Relaxed structures: HgP2

In HgP2, one P atom in 18 was replaced by S or Te. All runs used one cell of 27 atoms, in which the atoms and the lattice relaxed.

HgP2 (P-3m1), relaxed in r2SCAN+D3(BJ):
{"group": "P-3m1", "cell": {"a": 3.259, "c": 7.44}, "sites": [["Hg", "1a", 0, 0, 0], ["P", "2d", "1/3", "2/3", 0.5823]]}

S substituting for P in HgP2 (P-3m1), 1 in 18, relaxed in r2SCAN+D3(BJ):
{"group": "R3m", "cell": {"a": 9.784, "c": 22.03}, "sites": [["Hg", "9b", 0.2214, 0.1107, 0.1135], ["Hg", "9b", 0.2221, 0.4443, 0.4429], ["Hg", "9b", 0.2222, 0.4444, 0.1125], ["P", "3a", 0, 0, 0.3071], ["P", "3a", 0, 0, 0.6386], ["P", "9b", 0.103, 0.5515, 0.5812], ["P", "9b", 0.1102, 0.2204, 0.2509], ["P", "9b", 0.1106, 0.5553, 0.25], ["P", "18c", 0.002, 0.3351, 0.639], ["S", "3a", 0, 0, 0.9674]]}

S substituting for P in HgP2 (P-3m1), 1 in 18, relaxed in rVV10:
{"group": "R3m", "cell": {"a": 9.998, "c": 22.333}, "sites": [["Hg", "9b", 0.2211, 0.1105, 0.7792], ["Hg", "9b", 0.2221, 0.4442, 0.1099], ["Hg", "9b", 0.2222, 0.1111, 0.1125], ["P", "3a", 0, 0, 0.3053], ["P", "3a", 0, 0, 0.9737], ["P", "9b", 0.1016, 0.5508, 0.248], ["P", "9b", 0.1102, 0.2204, 0.9177], ["P", "9b", 0.1104, 0.5552, 0.917], ["P", "18c", 0.0001, 0.3317, 0.6391], ["S", "3a", 0, 0, 0.6336]]}

Te substituting for P in HgP2 (P-3m1), 1 in 18, relaxed in r2SCAN+D3(BJ):
{"group": "R3m", "cell": {"a": 9.876, "c": 21.755}, "sites": [["Hg", "9b", 0.211, 0.422, 0.4542], ["Hg", "9b", 0.2202, 0.1101, 0.1086], ["Hg", "9b", 0.2212, 0.4423, 0.1081], ["P", "3a", 0, 0, 0.3031], ["P", "3a", 0, 0, 0.9659], ["P", "9b", 0.1093, 0.5547, 0.5781], ["P", "9b", 0.1096, 0.5548, 0.2508], ["P", "9b", 0.1097, 0.5548, 0.9148], ["P", "18c", 0.0026, 0.3307, 0.9694], ["Te", "3a", 0, 0, 0.6709]]}

Te substituting for P in HgP2 (P-3m1), 1 in 18, relaxed in rVV10:
{"group": "R3m", "cell": {"a": 10.087, "c": 22.256}, "sites": [["Hg", "9b", 0.2146, 0.4291, 0.7869], ["Hg", "9b", 0.2214, 0.1107, 0.4421], ["Hg", "9b", 0.2216, 0.4433, 0.4414], ["P", "3a", 0, 0, 0.3007], ["P", "3a", 0, 0, 0.6362], ["P", "9b", 0.1055, 0.5527, 0.5836], ["P", "9b", 0.1096, 0.5548, 0.2484], ["P", "9b", 0.1099, 0.5549, 0.913], ["P", "18c", 0.0021, 0.3379, 0.9696], ["Te", "3a", 0, 0, 0.9994]]}
